Relaxed structures: TiCo3

In TiCo3, one Co atom in 24 was replaced by Ge, As or Sb. All runs used one cell of 32 atoms, in which the atoms and the lattice relaxed.

Ge substituting for Co in TiCo3 (Pm-3m), 1 in 24, spin-polarized, relaxed in PBEsol (doubtful: the cells may be in different spin or electronic states, so their differences needn't come from the stated change):
{"group": "P4/mmm", "cell": {"a": 7.141, "c": 6.966}, "sites": [["Co", "1b", 0, 0, 0.5], ["Co", "1c", 0.5, 0.5, 0], ["Co", "1d", 0.5, 0.5, 0.5], ["Co", "2e", 0, 0.5, 0.5], ["Co", "2f", 0, 0.5, 0], ["Co", "8s", 0, 0.2529, 0.249], ["Co", "8t", 0.2502, 0.5, 0.2527], ["Ge", "1a", 0, 0, 0], ["Ti", "4j", 0.261, 0.261, 0], ["Ti", "4k", 0.2489, 0.2489, 0.5]]}

Ge substituting for Co in TiCo3 (Pm-3m), 1 in 24, spin-polarized, relaxed in r2SCAN (doubtful):
{"group": "P4/mmm", "cell": {"a": 7.485, "c": 6.624}, "sites": [["Co", "1b", 0, 0, 0.5], ["Co", "1c", 0.5, 0.5, 0], ["Co", "1d", 0.5, 0.5, 0.5], ["Co", "2e", 0, 0.5, 0.5], ["Co", "2f", 0, 0.5, 0], ["Co", "8s", 0, 0.251, 0.2387], ["Co", "8t", 0.2511, 0.5, 0.2652], ["Ge", "1a", 0, 0, 0], ["Ti", "4j", 0.2645, 0.2645, 0], ["Ti", "4k", 0.2341, 0.2341, 0.5]]}

As substituting for Co in TiCo3 (Pm-3m), 1 in 24, spin-polarized, relaxed in PBEsol (doubtful: the cells may be in different spin or electronic states, so their differences needn't come from the stated change):
{"group": "P4/mmm", "cell": {"a": 7.132, "c": 6.97}, "sites": [["As", "1a", 0, 0, 0], ["Co", "1b", 0, 0, 0.5], ["Co", "1c", 0.5, 0.5, 0], ["Co", "1d", 0.5, 0.5, 0.5], ["Co", "2e", 0, 0.5, 0.5], ["Co", "2f", 0, 0.5, 0], ["Co", "8s", 0, 0.2527, 0.249], ["Co", "8t", 0.2504, 0.5, 0.2524], ["Ti", "4j", 0.2611, 0.2611, 0], ["Ti", "4k", 0.2493, 0.2493, 0.5]]}

As substituting for Co in TiCo3 (Pm-3m), 1 in 24, spin-polarized, relaxed in r2SCAN (doubtful):
{"group": "P4/mmm", "cell": {"a": 7.437, "c": 6.689}, "sites": [["As", "1a", 0, 0, 0], ["Co", "1b", 0, 0, 0.5], ["Co", "1c", 0.5, 0.5, 0], ["Co", "1d", 0.5, 0.5, 0.5], ["Co", "2e", 0, 0.5, 0.5], ["Co", "2f", 0, 0.5, 0], ["Co", "8s", 0, 0.2507, 0.2405], ["Co", "8t", 0.2506, 0.5, 0.2594], ["Ti", "4j", 0.2643, 0.2643, 0], ["Ti", "4k", 0.2398, 0.2398, 0.5]]}

Sb substituting for Co in TiCo3 (Pm-3m), 1 in 24, spin-polarized, relaxed in PBEsol (doubtful: the cells may be in different spin or electronic states, so their differences needn't come from the stated change):
{"group": "P4/mmm", "cell": {"a": 7.197, "c": 6.979}, "sites": [["Co", "1b", 0, 0, 0.5], ["Co", "1c", 0.5, 0.5, 0], ["Co", "1d", 0.5, 0.5, 0.5], ["Co", "2e", 0, 0.5, 0.5], ["Co", "2f", 0, 0.5, 0], ["Co", "8s", 0, 0.2591, 0.2535], ["Co", "8t", 0.2509, 0.5, 0.2543], ["Sb", "1a", 0, 0, 0], ["Ti", "4j", 0.2672, 0.2672, 0], ["Ti", "4k", 0.2497, 0.2497, 0.5]]}

Sb substituting for Co in TiCo3 (Pm-3m), 1 in 24, spin-polarized, relaxed in r2SCAN (doubtful):
{"group": "P4/mmm", "cell": {"a": 7.468, "c": 6.751}, "sites": [["Co", "1b", 0, 0, 0.5], ["Co", "1c", 0.5, 0.5, 0], ["Co", "1d", 0.5, 0.5, 0.5], ["Co", "2e", 0, 0.5, 0.5], ["Co", "2f", 0, 0.5, 0], ["Co", "8s", 0, 0.2589, 0.2484], ["Co", "8t", 0.252, 0.5, 0.2596], ["Sb", "1a", 0, 0, 0], ["Ti", "4j", 0.2687, 0.2687, 0], ["Ti", "4k", 0.2426, 0.2426, 0.5]]}
